Relaxed structures: Pt3TaTeSe7

In Pt3TaTeSe7, every Pt atom was replaced by Pd or Sn. Each began in the structure of Pt3TaTeSe7, and the atoms and the lattice relaxed within its symmetry.

Pt3TaTeSe7 (Pm), relaxed in rVV10:
{"group": "Pm", "cell": {"a": 5.806, "b": 3.767, "c": 12.877, "beta": 91.22}, "sites": [["Pt", "1a", 0.0123, 0, 0.9989], ["Pt", "1b", 0.0052, 0.5, 0.7288], ["Pt", "1b", 0.9934, 0.5, 0.2539], ["Se", "1a", 0.2302, 0, 0.1734], ["Se", "1a", 0.2809, 0, 0.6663], ["Se", "1a", 0.758, 0, 0.3356], ["Se", "1a", 0.7875, 0, 0.8259], ["Se", "1b", 0.2246, 0.5, 0.4267], ["Se", "1b", 0.688, 0.5, 0.5747], ["Se", "1b", 0.7641, 0.5, 0.079], ["Ta", "1a", 0.9784, 0, 0.5256], ["Te", "1b", 0.2775, 0.5, 0.9111]]}

Pt3TaTeSe7 (Pm), relaxed in HSE06+D3(BJ):
{"group": "Pm", "cell": {"a": 5.47, "b": 3.646, "c": 12.482, "beta": 90.72}, "sites": [["Pt", "1a", 0.0117, 0, 0.999], ["Pt", "1b", 0.0038, 0.5, 0.7288], ["Pt", "1b", 0.9937, 0.5, 0.2538], ["Se", "1a", 0.2379, 0, 0.1721], ["Se", "1a", 0.2887, 0, 0.6685], ["Se", "1a", 0.7511, 0, 0.3362], ["Se", "1a", 0.782, 0, 0.8265], ["Se", "1b", 0.236, 0.5, 0.4249], ["Se", "1b", 0.6754, 0.5, 0.5753], ["Se", "1b", 0.7553, 0.5, 0.0798], ["Ta", "1a", 0.9792, 0, 0.5256], ["Te", "1b", 0.2853, 0.5, 0.9095]]}

Pd3TaTeSe7 (Pm), relaxed in r2SCAN+D3(BJ):
{"group": "Pm", "cell": {"a": 5.572, "b": 3.648, "c": 12.861, "beta": 93.69}, "sites": [["Pd", "1a", 0.0274, 0, 0.9995], ["Pd", "1b", 0.0071, 0.5, 0.7241], ["Pd", "1b", 0.975, 0.5, 0.2549], ["Se", "1a", 0.2183, 0, 0.1793], ["Se", "1a", 0.2822, 0, 0.6693], ["Se", "1a", 0.7437, 0, 0.3342], ["Se", "1a", 0.8134, 0, 0.8237], ["Se", "1b", 0.2181, 0.5, 0.4286], ["Se", "1b", 0.6719, 0.5, 0.5671], ["Se", "1b", 0.7475, 0.5, 0.0658], ["Ta", "1a", 0.9695, 0, 0.5252], ["Te", "1b", 0.3259, 0.5, 0.9283]]}

Pd3TaTeSe7 (Pm), relaxed in HSE06+D3(BJ):
{"group": "Pm", "cell": {"a": 5.334, "b": 3.594, "c": 12.73, "beta": 92.25}, "sites": [["Pd", "1a", 0.0302, 0, 0.9988], ["Pd", "1b", 0.9813, 0.5, 0.2558], ["Pd", "1b", 0.9926, 0.5, 0.7202], ["Se", "1a", 0.2316, 0, 0.1761], ["Se", "1a", 0.285, 0, 0.6722], ["Se", "1a", 0.7421, 0, 0.3369], ["Se", "1a", 0.8048, 0, 0.8251], ["Se", "1b", 0.2328, 0.5, 0.4283], ["Se", "1b", 0.6528, 0.5, 0.5654], ["Se", "1b", 0.7358, 0.5, 0.0665], ["Ta", "1a", 0.969, 0, 0.5271], ["Te", "1b", 0.3419, 0.5, 0.9275]]}

Sn3TaTeSe7 (Pm), relaxed in r2SCAN+D3(BJ):
{"group": "Pm", "cell": {"a": 6.31, "b": 3.773, "c": 13.536, "beta": 90.23}, "sites": [["Se", "1a", 0.2325, 0, 0.6466], ["Se", "1a", 0.257, 0, 0.1687], ["Se", "1a", 0.7522, 0, 0.3409], ["Se", "1a", 0.7594, 0, 0.833], ["Se", "1b", 0.2191, 0.5, 0.4272], ["Se", "1b", 0.7433, 0.5, 0.5815], ["Se", "1b", 0.7555, 0.5, 0.0852], ["Sn", "1a", 0.0022, 0, 0.0028], ["Sn", "1b", 0.0084, 0.5, 0.7482], ["Sn", "1b", 0.012, 0.5, 0.2509], ["Ta", "1a", 0.9656, 0, 0.498], ["Te", "1b", 0.2928, 0.5, 0.9171]]}

Sn3TaTeSe7 (Pm), relaxed in HSE06+D3(BJ):
{"group": "Pm", "cell": {"a": 6.009, "b": 3.71, "c": 13.381, "beta": 90.43}, "sites": [["Se", "1a", 0.2511, 0, 0.65], ["Se", "1a", 0.2612, 0, 0.1679], ["Se", "1a", 0.7421, 0, 0.8309], ["Se", "1a", 0.7431, 0, 0.3426], ["Se", "1b", 0.2444, 0.5, 0.4241], ["Se", "1b", 0.7355, 0.5, 0.0873], ["Se", "1b", 0.7404, 0.5, 0.5791], ["Sn", "1a", 0.9907, 0, 0.0028], ["Sn", "1b", 0.0044, 0.5, 0.7473], ["Sn", "1b", 0.0071, 0.5, 0.2514], ["Ta", "1a", 0.9856, 0, 0.4985], ["Te", "1b", 0.2942, 0.5, 0.9183]]}

Pd3TaTeSe7 (Pm), held on the lattice of Pt3TaTeSe7, relaxed in rVV10:
{"group": "Pm", "cell": {"a": 5.806, "b": 3.767, "c": 12.877, "beta": 91.2}, "sites": [["Pd", "1a", 0.0141, 0, 0], ["Pd", "1b", 0.0022, 0.5, 0.7303], ["Pd", "1b", 0.9921, 0.5, 0.2528], ["Se", "1a", 0.2322, 0, 0.1732], ["Se", "1a", 0.2763, 0, 0.6657], ["Se", "1a", 0.7581, 0, 0.335], ["Se", "1a", 0.7875, 0, 0.8294], ["Se", "1b", 0.2243, 0.5, 0.4265], ["Se", "1b", 0.6882, 0.5, 0.5726], ["Se", "1b", 0.7577, 0.5, 0.0762], ["Ta", "1a", 0.9774, 0, 0.5245], ["Te", "1b", 0.2899, 0.5, 0.9139]]}

Pd3TaTeSe7 (Pm), held on the lattice of Pt3TaTeSe7, relaxed in r2SCAN+D3(BJ):
{"group": "Pm", "cell": {"a": 5.865, "b": 3.687, "c": 12.586, "beta": 91.17}, "sites": [["Pd", "1a", 0.0103, 0, 0.0003], ["Pd", "1b", 0.0032, 0.5, 0.7321], ["Pd", "1b", 0.9945, 0.5, 0.2523], ["Se", "1a", 0.226, 0, 0.1725], ["Se", "1a", 0.2712, 0, 0.6654], ["Se", "1a", 0.765, 0, 0.3337], ["Se", "1a", 0.79, 0, 0.8296], ["Se", "1b", 0.2219, 0.5, 0.4254], ["Se", "1b", 0.6997, 0.5, 0.5761], ["Se", "1b", 0.7666, 0.5, 0.0782], ["Ta", "1a", 0.9801, 0, 0.5227], ["Te", "1b", 0.2715, 0.5, 0.9116]]}

Pd3TaTeSe7 (Pm), held on the lattice of Pt3TaTeSe7, relaxed in HSE06+D3(BJ):
{"group": "Pm", "cell": {"a": 5.469, "b": 3.646, "c": 12.48, "beta": 90.77}, "sites": [["Pd", "1a", 0.035, 0, 0.9983], ["Pd", "1b", 0.9798, 0.5, 0.2558], ["Pd", "1b", 0.9917, 0.5, 0.719], ["Se", "1a", 0.2275, 0, 0.1769], ["Se", "1a", 0.2771, 0, 0.671], ["Se", "1a", 0.7442, 0, 0.3368], ["Se", "1a", 0.809, 0, 0.8258], ["Se", "1b", 0.2258, 0.5, 0.4275], ["Se", "1b", 0.6553, 0.5, 0.5667], ["Se", "1b", 0.7441, 0.5, 0.0653], ["Ta", "1a", 0.9649, 0, 0.528], ["Te", "1b", 0.3456, 0.5, 0.9289]]}
